Relaxed structures: B4PAsSb2

In B4PAsSb2, every B atom was replaced by Al or Ga. Each began in the structure of B4PAsSb2, and the atoms and the lattice relaxed within its symmetry.

B4PAsSb2 (I-42m), relaxed in MS2 (GPAW):
{"group": "I-42m", "cell": {"a": 4.921, "c": 9.928}, "sites": [["As", "2a", 0, 0, 0], ["B", "8i", 0.2382, 0.2382, 0.3884], ["P", "2b", 0, 0, 0.5], ["Sb", "4d", 0, 0.5, 0.25]]}

Al4PAsSb2 (I-42m), relaxed in MS2 (GPAW):
{"group": "I-42m", "cell": {"a": 5.861, "c": 11.766}, "sites": [["Al", "8i", 0.2433, 0.2433, 0.3866], ["As", "2a", 0, 0, 0], ["P", "2b", 0, 0, 0.5], ["Sb", "4d", 0, 0.5, 0.25]]}
